Relaxed structures: Hf3Zr3C4N2

One point defect at a time was put into Hf3Zr3C4N2: C-on-N antisite; Zr vacancy (next to 3 C and 3 N); Hf vacancy (next to 6 C). The perfect cell has 36 atoms. Its lattice was held, and the atoms relaxed.

Hf3Zr3C4N2 (P-3m1), relaxed in r2SCAN:
{"group": "P-3m1", "cell": {"a": 3.281, "c": 16.078}, "sites": [["C", "2d", "1/3", "2/3", 0.415], ["C", "2d", "1/3", "2/3", 0.9129], ["Hf", "1b", 0, 0, 0.5], ["Hf", "2d", "1/3", "2/3", 0.6631], ["N", "2c", 0, 0, 0.2536], ["Zr", "1a", 0, 0, 0], ["Zr", "2d", "1/3", "2/3", 0.1663]]}

Hf3Zr3C4N2 (P-3m1), relaxed in PBEsol:
{"group": "P-3m1", "cell": {"a": 3.258, "c": 15.948}, "sites": [["C", "2d", "1/3", "2/3", 0.4152], ["C", "2d", "1/3", "2/3", 0.9134], ["Hf", "1b", 0, 0, 0.5], ["Hf", "2d", "1/3", "2/3", 0.6636], ["N", "2c", 0, 0, 0.2531], ["Zr", "1a", 0, 0, 0], ["Zr", "2d", "1/3", "2/3", 0.1667]]}

Hf3Zr3C4N2 (P-3m1), relaxed in r2SCAN+D3(BJ)-ATM:
{"group": "P-3m1", "cell": {"a": 3.274, "c": 16.043}, "sites": [["C", "2d", "1/3", "2/3", 0.415], ["C", "2d", "1/3", "2/3", 0.9129], ["Hf", "1b", 0, 0, 0.5], ["Hf", "2d", "1/3", "2/3", 0.6631], ["N", "2c", 0, 0, 0.2535], ["Zr", "1a", 0, 0, 0], ["Zr", "2d", "1/3", "2/3", 0.1664]]}

A neutral C-on-N antisite in Hf3Zr3C4N2 (P-3m1), 36-atom cell, relaxed in r2SCAN:
{"group": "P31m", "cell": {"a": 5.683, "c": 16.078}, "sites": [["C", "1a", 0, 0, 0.7469], ["C", "3c", 0, 0.3327, 0.9141], ["C", "3c", 0, 0.3328, 0.4147], ["C", "3c", 0, 0.6668, 0.5836], ["C", "3c", 0, 0.6671, 0.0874], ["Hf", "1a", 0, 0, 0.4999], ["Hf", "2b", "1/3", "2/3", 0.5002], ["Hf", "3c", 0, 0.3324, 0.664], ["Hf", "3c", 0, 0.6666, 0.3366], ["N", "1a", 0, 0, 0.2536], ["N", "2b", "1/3", "2/3", 0.2537], ["N", "2b", "1/3", "2/3", 0.7461], ["Zr", "1a", 0, 0, 0.0002], ["Zr", "2b", "1/3", "2/3", 0.9999], ["Zr", "3c", 0, 0.3333, 0.1664], ["Zr", "3c", 0, 0.6677, 0.8331]]}

A neutral C-on-N antisite in Hf3Zr3C4N2 (P-3m1), 36-atom cell, relaxed in PBEsol:
{"group": "P31m", "cell": {"a": 5.643, "c": 15.948}, "sites": [["C", "1a", 0, 0, 0.7473], ["C", "3c", 0, 0.3327, 0.9145], ["C", "3c", 0, 0.3328, 0.4149], ["C", "3c", 0, 0.6668, 0.5836], ["C", "3c", 0, 0.6671, 0.0869], ["Hf", "1a", 0, 0, 0.4998], ["Hf", "2b", "1/3", "2/3", 0.5001], ["Hf", "3c", 0, 0.333, 0.6642], ["Hf", "3c", 0, 0.6666, 0.3361], ["N", "1a", 0, 0, 0.2531], ["N", "2b", "1/3", "2/3", 0.2532], ["N", "2b", "1/3", "2/3", 0.7466], ["Zr", "1a", 0, 0, 0.0003], ["Zr", "2b", "1/3", "2/3", 0], ["Zr", "3c", 0, 0.3333, 0.1668], ["Zr", "3c", 0, 0.667, 0.8329]]}

A neutral C-on-N antisite in Hf3Zr3C4N2 (P-3m1), 36-atom cell, relaxed in r2SCAN+D3(BJ)-ATM:
{"group": "P31m", "cell": {"a": 5.671, "c": 16.043}, "sites": [["C", "1a", 0, 0, 0.7469], ["C", "3c", 0, 0.3327, 0.9142], ["C", "3c", 0, 0.3328, 0.4147], ["C", "3c", 0, 0.6668, 0.5836], ["C", "3c", 0, 0.6671, 0.0873], ["Hf", "1a", 0, 0, 0.4999], ["Hf", "2b", "1/3", "2/3", 0.5002], ["Hf", "3c", 0, 0.3325, 0.6641], ["Hf", "3c", 0, 0.6666, 0.3365], ["N", "1a", 0, 0, 0.2536], ["N", "2b", "1/3", "2/3", 0.2537], ["N", "2b", "1/3", "2/3", 0.7462], ["Zr", "1a", 0, 0, 0.0002], ["Zr", "2b", "1/3", "2/3", 0.9999], ["Zr", "3c", 0, "1/3", 0.1664], ["Zr", "3c", 0, 0.6676, 0.8331]]}

A neutral Zr vacancy (next to 3 C and 3 N) in Hf3Zr3C4N2 (P-3m1), 36-atom cell, relaxed in r2SCAN:
{"group": "P31m", "cell": {"a": 5.683, "c": 16.078}, "sites": [["C", "1a", 0, 0, 0.0866], ["C", "1a", 0, 0, 0.5838], ["C", "2b", "1/3", "2/3", 0.0885], ["C", "2b", "1/3", "2/3", 0.5833], ["C", "3c", 0, 0.6451, 0.9172], ["C", "3c", 0, 0.6669, 0.4149], ["Hf", "1a", 0, 0, 0.3368], ["Hf", "2b", "1/3", "2/3", 0.3368], ["Hf", "3c", 0, 0.3351, 0.502], ["Hf", "3c", 0, 0.6727, 0.6686], ["N", "3c", 0, 0.3332, 0.2537], ["N", "3c", 0, 0.3543, 0.7409], ["Zr", "2b", "1/3", "2/3", 0.8334], ["Zr", "3c", 0, 0.3277, 0.9958], ["Zr", "3c", 0, 0.6649, 0.1655]]}

A neutral Zr vacancy (next to 3 C and 3 N) in Hf3Zr3C4N2 (P-3m1), 36-atom cell, relaxed in PBEsol:
{"group": "P31m", "cell": {"a": 5.643, "c": 15.948}, "sites": [["C", "1a", 0, 0, 0.0858], ["C", "1a", 0, 0, 0.5837], ["C", "2b", "1/3", "2/3", 0.0875], ["C", "2b", "1/3", "2/3", 0.5837], ["C", "3c", 0, 0.6478, 0.917], ["C", "3c", 0, 0.667, 0.4152], ["Hf", "1a", 0, 0, 0.3362], ["Hf", "2b", "1/3", "2/3", 0.3362], ["Hf", "3c", 0, 0.3349, 0.5018], ["Hf", "3c", 0, 0.6729, 0.6687], ["N", "3c", 0, 0.3331, 0.2532], ["N", "3c", 0, 0.3523, 0.7419], ["Zr", "2b", "1/3", "2/3", 0.8328], ["Zr", "3c", 0, 0.3284, 0.9964], ["Zr", "3c", 0, 0.665, 0.1659]]}

A neutral Zr vacancy (next to 3 C and 3 N) in Hf3Zr3C4N2 (P-3m1), 36-atom cell, relaxed in r2SCAN+D3(BJ)-ATM:
{"group": "P31m", "cell": {"a": 5.671, "c": 16.043}, "sites": [["C", "1a", 0, 0, 0.0866], ["C", "1a", 0, 0, 0.5838], ["C", "2b", "1/3", "2/3", 0.0884], ["C", "2b", "1/3", "2/3", 0.5833], ["C", "3c", 0, 0.6456, 0.9172], ["C", "3c", 0, 0.6669, 0.4149], ["Hf", "1a", 0, 0, 0.3367], ["Hf", "2b", "1/3", "2/3", 0.3367], ["Hf", "3c", 0, 0.335, 0.502], ["Hf", "3c", 0, 0.6728, 0.6686], ["N", "3c", 0, 0.3332, 0.2537], ["N", "3c", 0, 0.3539, 0.7411], ["Zr", "2b", "1/3", "2/3", 0.8333], ["Zr", "3c", 0, 0.3277, 0.9957], ["Zr", "3c", 0, 0.6649, 0.1655]]}

A neutral Hf vacancy (next to 6 C) in Hf3Zr3C4N2 (P-3m1), 36-atom cell, relaxed in r2SCAN:
{"group": "P-31m", "cell": {"a": 5.683, "c": 16.078}, "sites": [["C", "6k", 0, 0.3331, 0.9134], ["C", "6k", 0, 0.3532, 0.411], ["Hf", "2d", "1/3", "2/3", 0.5], ["Hf", "6k", 0, 0.3248, 0.6593], ["N", "2e", 0, 0, 0.2533], ["N", "4h", "1/3", "2/3", 0.2497], ["Zr", "1a", 0, 0, 0], ["Zr", "2c", "1/3", "2/3", 0], ["Zr", "6k", 0, 0.3359, 0.1682]]}

A neutral Hf vacancy (next to 6 C) in Hf3Zr3C4N2 (P-3m1), 36-atom cell, relaxed in PBEsol:
{"group": "P-31m", "cell": {"a": 5.643, "c": 15.948}, "sites": [["C", "6k", 0, 0.333, 0.9136], ["C", "6k", 0, 0.3507, 0.4118], ["Hf", "2d", "1/3", "2/3", 0.5], ["Hf", "6k", 0, 0.3255, 0.6605], ["N", "2e", 0, 0, 0.2534], ["N", "4h", "1/3", "2/3", 0.2504], ["Zr", "1a", 0, 0, 0], ["Zr", "2c", "1/3", "2/3", 0], ["Zr", "6k", 0, 0.3356, 0.1684]]}

A neutral Hf vacancy (next to 6 C) in Hf3Zr3C4N2 (P-3m1), 36-atom cell, relaxed in r2SCAN+D3(BJ)-ATM:
{"group": "P-31m", "cell": {"a": 5.671, "c": 16.043}, "sites": [["C", "6k", 0, 0.3331, 0.9134], ["C", "6k", 0, 0.3528, 0.4111], ["Hf", "2d", "1/3", "2/3", 0.5], ["Hf", "6k", 0, 0.3249, 0.6594], ["N", "2e", 0, 0, 0.2532], ["N", "4h", "1/3", "2/3", 0.2498], ["Zr", "1a", 0, 0, 0], ["Zr", "2c", "1/3", "2/3", 0], ["Zr", "6k", 0, 0.3358, 0.1683]]}
